Relaxed structures: Lu2TiSiO7

In Lu2TiSiO7, one O atom in 21 (site 3 of 5) was replaced by N or S. All runs used one cell of 33 atoms, in which the atoms and the lattice relaxed.

Lu2TiSiO7 (Cm), relaxed in r2SCAN (VASP):
{"group": "Cm", "cell": {"a": 6.715, "b": 9.021, "c": 4.973, "beta": 101.74}, "sites": [["Lu", "4b", 0.0016, 0.3068, 0.9978], ["O", "2a", 0.0877, 0.5, 0.3098], ["O", "2a", 0.3902, 0, 0.7527], ["O", "2a", 0.4829, 0.5, 0.4728], ["O", "4b", 0.2449, 0.1703, 0.2109], ["O", "4b", 0.2673, 0.3512, 0.777], ["Si", "2a", 0.2713, 0.5, 0.5871], ["Ti", "2a", 0.2403, 0, 0.4062]]}

Lu2TiSiO7 (Cm), relaxed in PBEsol (VASP):
{"group": "Cm", "cell": {"a": 6.675, "b": 8.997, "c": 4.976, "beta": 101.72}, "sites": [["Lu", "4b", 0.0006, 0.3069, 0.998], ["O", "2a", 0.0855, 0.5, 0.3085], ["O", "2a", 0.3935, 0, 0.7519], ["O", "2a", 0.4845, 0.5, 0.4738], ["O", "4b", 0.2441, 0.1706, 0.2097], ["O", "4b", 0.2673, 0.3498, 0.7784], ["Si", "2a", 0.2703, 0.5, 0.5882], ["Ti", "2a", 0.2421, 0, 0.4056]]}

N substituting for O (site 3 of 5) in Lu2TiSiO7 (Cm), 1 in 21, spin-polarized, relaxed in r2SCAN (VASP):
33
Lattice="5.6672 0 4.8707 4.4455 -4.5223 -4.8813 4.4455 4.5223 -4.8813" pbc="T T T"
Ti 10.17 0 -7.832
N 8.319 0 -7.428
Si 6.696 0 -6.867
O 10.691 0 -6.097
O 6.453 -1.34 -5.948
O 6.453 1.34 -5.948
Lu 7.836 -2.766 -4.922
Lu 4.446 -1.743 -4.869
Lu 4.446 1.743 -4.869
Lu 7.836 2.766 -4.922
O 5.905 -2.978 -3.91
O 9.241 -1.525 -3.863
O 9.241 1.525 -3.863
O 5.905 2.978 -3.91
O 4.704 0 -3.368
O 11.49 0 -3.395
Ti 8.965 0 -2.902
O 7.18 0 -2.568
Si 5.642 0 -2.009
O 2.92 0 -1.226
O 9.646 0 -1.227
O 8.768 -3.181 -1.083
O 5.422 -1.342 -1.087
O 5.422 1.342 -1.087
O 8.768 3.181 -1.083
Lu 6.746 -2.781 -0.011
Lu 6.746 2.781 -0.011
O 8.148 -1.524 1.012
O 8.148 1.524 1.012
O 3.625 0 1.514
Ti 7.896 0 1.972
O 6.106 0 2.332
Si 4.565 0 2.876

N substituting for O (site 3 of 5) in Lu2TiSiO7 (Cm), 1 in 21, spin-polarized, relaxed in PBEsol (VASP):
33
Lattice="5.63 0 4.8713 4.4191 -4.5095 -4.8851 4.4191 4.5095 -4.8851" pbc="T T T"
Ti 10.104 0 -7.841
N 8.281 0 -7.422
Si 6.655 0 -6.866
O 10.638 0 -6.105
O 6.412 -1.349 -5.946
O 6.412 1.349 -5.946
Lu 7.781 -2.758 -4.924
Lu 4.415 -1.74 -4.876
Lu 4.415 1.74 -4.876
Lu 7.781 2.758 -4.924
O 5.862 -2.967 -3.92
O 9.183 -1.523 -3.871
O 9.183 1.523 -3.871
O 5.862 2.967 -3.92
O 4.654 0 -3.377
O 11.417 0 -3.409
Ti 8.916 0 -2.909
O 7.138 0 -2.574
Si 5.593 0 -2.007
O 2.929 0 -1.228
O 9.605 0 -1.236
O 8.708 -3.16 -1.084
O 5.385 -1.351 -1.082
O 5.385 1.351 -1.082
O 8.708 3.16 -1.084
Lu 6.7 -2.771 -0.014
Lu 6.7 2.771 -0.014
O 8.094 -1.524 1.005
O 8.094 1.524 1.005
O 3.598 0 1.504
Ti 7.868 0 1.968
O 6.085 0 2.342
Si 4.533 0 2.877

S substituting for O (site 3 of 5) in Lu2TiSiO7 (Cm), 1 in 21, relaxed in r2SCAN (VASP):
33
Lattice="5.8553 0 4.9409 4.5183 -4.4141 -4.8657 4.5183 4.4141 -4.8657" pbc="T T T"
S 8.384 0 -7.951
Ti 10.723 0 -7.8
Si 6.577 0 -6.858
O 6.488 -1.352 -5.959
O 10.979 0 -6.02
O 6.488 1.352 -5.959
Lu 8.028 -2.617 -4.962
Lu 8.028 2.617 -4.962
Lu 4.508 -1.774 -4.739
Lu 4.508 1.774 -4.739
O 6.203 -2.82 -3.812
O 9.424 -1.499 -3.805
O 9.424 1.499 -3.805
O 6.203 2.82 -3.812
O 4.916 0 -3.347
O 11.461 0 -3.245
Ti 9.241 0 -2.765
O 7.421 0 -2.432
Si 5.849 0 -1.993
O 2.969 0 -1.2
O 5.559 -1.328 -1.063
O 5.559 1.328 -1.063
O 8.932 -3.058 -1.038
O 9.897 0 -1.046
O 8.932 3.058 -1.038
Lu 6.899 -2.67 0.065
Lu 6.899 2.67 0.065
O 8.344 -1.473 1.128
O 8.344 1.473 1.128
O 3.756 0 1.547
Ti 8.017 0 2.118
O 6.225 0 2.433
Si 4.672 0 2.945

S substituting for O (site 3 of 5) in Lu2TiSiO7 (Cm), 1 in 21, relaxed in PBEsol (VASP):
33
Lattice="5.8218 0 4.9395 4.491 -4.4004 -4.8625 4.491 4.4004 -4.8625" pbc="T T T"
S 8.321 0 -7.981
Ti 10.645 0 -7.789
Si 6.528 0 -6.848
O 10.92 0 -6.015
O 6.456 -1.362 -5.947
O 6.456 1.362 -5.947
Lu 7.975 -2.615 -4.947
Lu 7.975 2.615 -4.947
Lu 4.479 -1.772 -4.74
Lu 4.479 1.772 -4.74
O 6.157 -2.808 -3.804
O 9.367 -1.498 -3.803
O 9.367 1.498 -3.803
O 6.157 2.808 -3.804
O 4.865 0 -3.348
O 11.38 0 -3.253
Ti 9.195 0 -2.765
O 7.384 0 -2.428
Si 5.804 0 -1.987
O 2.97 0 -1.196
O 5.523 -1.336 -1.052
O 9.871 0 -1.05
O 5.523 1.336 -1.052
O 8.878 -3.035 -1.034
O 8.878 3.035 -1.034
Lu 6.857 -2.662 0.069
Lu 6.857 2.662 0.069
O 8.297 -1.474 1.122
O 8.297 1.474 1.122
O 3.732 0 1.534
Ti 7.993 0 2.116
O 6.209 0 2.438
Si 4.644 0 2.945
